Relaxed structures: Pt3Ag

A uniaxial stress strained Pt3Ag along [001]. Positive strain is tensile. Indices refer to the conventional cell of the ordered crystal (Cmmm). On the cubic axes of the simpler crystal in which Ag and Pt aren't told apart, [001] is of the type <110>. The atoms and the rest of the lattice relaxed, so that the only stress is the imposed one.

Pt3Ag (Cmmm), relaxed in PBEsol (Quantum ESPRESSO):
{"group": "Cmmm", "cell": {"a": 5.562, "b": 7.989, "c": 2.747}, "sites": [["Ag", "2d", 0, 0, 0.5], ["Pt", "2c", 0, 0.5, 0.5], ["Pt", "4e", 0.25, 0.25, 0]]}

Pt3Ag (Cmmm), -0.5% uniaxial strain along [001], relaxed in PBEsol (Quantum ESPRESSO):
{"group": "Cmmm", "cell": {"a": 5.567, "b": 8.009, "c": 2.733}, "sites": [["Ag", "2d", 0, 0, 0.5], ["Pt", "2c", 0, 0.5, 0.5], ["Pt", "4e", 0.25, 0.25, 0]]}

Pt3Ag (Cmmm), -1% uniaxial strain along [001], relaxed in PBEsol (Quantum ESPRESSO):
{"group": "Cmmm", "cell": {"a": 5.568, "b": 8.032, "c": 2.719}, "sites": [["Ag", "2d", 0, 0, 0.5], ["Pt", "2c", 0, 0.5, 0.5], ["Pt", "4e", 0.25, 0.25, 0]]}

Pt3Ag (Cmmm), -1.5% uniaxial strain along [001], relaxed in PBEsol (Quantum ESPRESSO):
{"group": "Cmmm", "cell": {"a": 5.571, "b": 8.053, "c": 2.706}, "sites": [["Ag", "2d", 0, 0, 0.5], ["Pt", "2c", 0, 0.5, 0.5], ["Pt", "4e", 0.25, 0.25, 0]]}

Pt3Ag (Cmmm), -1.5% uniaxial strain along [001], other dimensions held, relaxed in PBEsol (Quantum ESPRESSO):
{"group": "Cmmm", "cell": {"a": 5.562, "b": 7.989, "c": 2.706}, "sites": [["Ag", "2d", 0, 0, 0.5], ["Pt", "2c", 0, 0.5, 0.5], ["Pt", "4e", 0.25, 0.25, 0]]}
